Relaxed structures: NaGaS2

In NaGaS2, a fraction x of the Na atoms was replaced by Li. Every composition used one cell of 16 atoms with 4 of these sites, and the atoms and the lattice relaxed.

NaLiGa2S4 (I-4), relaxed in PBEsol (GPAW) (doubtful):
{"group": "I-4", "cell": {"a": 5.996, "c": 9.655}, "sites": [["Ga", "2b", 0, 0, 0.5], ["Ga", "2d", 0, 0.5, 0.75], ["Li", "2a", 0, 0, 0], ["Na", "2c", 0, 0.5, 0.25], ["S", "8g", 0.2084, 0.7367, 0.6162]]}
